Relaxed structures: Ga3Al3NP5

A uniaxial stress strained Ga3Al3NP5 along [010]. Positive strain is tensile. Indices refer to the conventional cell of the ordered crystal (Cm). The atoms and the rest of the lattice relaxed, so that the only stress is the imposed one.

Ga3Al3NP5 (Cm), +1% uniaxial strain along [010], relaxed in PBE (VASP):
{"group": "Cm", "cell": {"a": 13.983, "b": 3.825, "c": 8.976, "beta": 106.02}, "sites": [["Al", "2a", 0.0483, 0, 0.5713], ["Al", "2a", 0.2184, 0.5, 0.9497], ["Al", "2a", 0.4446, 0, 0.8825], ["Ga", "2a", 0.0987, 0, 0.2402], ["Ga", "2a", 0.279, 0.5, 0.5582], ["Ga", "2a", 0.407, 0, 0.2897], ["N", "2a", 0.4901, 0.5, 0.3514], ["P", "2a", 0.0925, 0.5, 0.0828], ["P", "2a", 0.1464, 0.5, 0.6713], ["P", "2a", 0.2683, 0, 0.403], ["P", "2a", 0.3217, 0, 0.0178], ["P", "2a", 0.437, 0.5, 0.73]]}

Ga3Al3NP5 (Cm), +2% uniaxial strain along [010], relaxed in PBE (VASP):
{"group": "Cm", "cell": {"a": 13.956, "b": 3.863, "c": 8.957, "beta": 106.11}, "sites": [["Al", "2a", 0.0482, 0, 0.5712], ["Al", "2a", 0.2184, 0.5, 0.9494], ["Al", "2a", 0.4448, 0, 0.8824], ["Ga", "2a", 0.0987, 0, 0.2401], ["Ga", "2a", 0.2793, 0.5, 0.5581], ["Ga", "2a", 0.4069, 0, 0.2892], ["N", "2a", 0.4899, 0.5, 0.3509], ["P", "2a", 0.0929, 0.5, 0.084], ["P", "2a", 0.1457, 0.5, 0.6703], ["P", "2a", 0.2687, 0, 0.4042], ["P", "2a", 0.321, 0, 0.0167], ["P", "2a", 0.4375, 0.5, 0.7314]]}

Ga3Al3NP5 (Cm), +3% uniaxial strain along [010], relaxed in PBE (VASP):
{"group": "Cm", "cell": {"a": 13.929, "b": 3.9, "c": 8.937, "beta": 106.21}, "sites": [["Al", "2a", 0.0481, 0, 0.571], ["Al", "2a", 0.2184, 0.5, 0.9491], ["Al", "2a", 0.4451, 0, 0.8824], ["Ga", "2a", 0.0987, 0, 0.24], ["Ga", "2a", 0.2795, 0.5, 0.5581], ["Ga", "2a", 0.4067, 0, 0.2888], ["N", "2a", 0.4896, 0.5, 0.3503], ["P", "2a", 0.0934, 0.5, 0.0852], ["P", "2a", 0.145, 0.5, 0.6693], ["P", "2a", 0.2691, 0, 0.4054], ["P", "2a", 0.3203, 0, 0.0156], ["P", "2a", 0.438, 0.5, 0.7328]]}

Ga3Al3NP5 (Cm), +3% uniaxial strain along [010], other dimensions held, relaxed in PBE (VASP):
{"group": "Cm", "cell": {"a": 14.011, "b": 3.9, "c": 8.995, "beta": 105.92}, "sites": [["Al", "2a", 0.0483, 0, 0.5712], ["Al", "2a", 0.2187, 0.5, 0.9492], ["Al", "2a", 0.4452, 0, 0.8823], ["Ga", "2a", 0.0988, 0, 0.2399], ["Ga", "2a", 0.2793, 0.5, 0.5581], ["Ga", "2a", 0.4066, 0, 0.289], ["N", "2a", 0.4904, 0.5, 0.3514], ["P", "2a", 0.0929, 0.5, 0.084], ["P", "2a", 0.1453, 0.5, 0.67], ["P", "2a", 0.2687, 0, 0.4049], ["P", "2a", 0.3208, 0, 0.0163], ["P", "2a", 0.4372, 0.5, 0.7317]]}
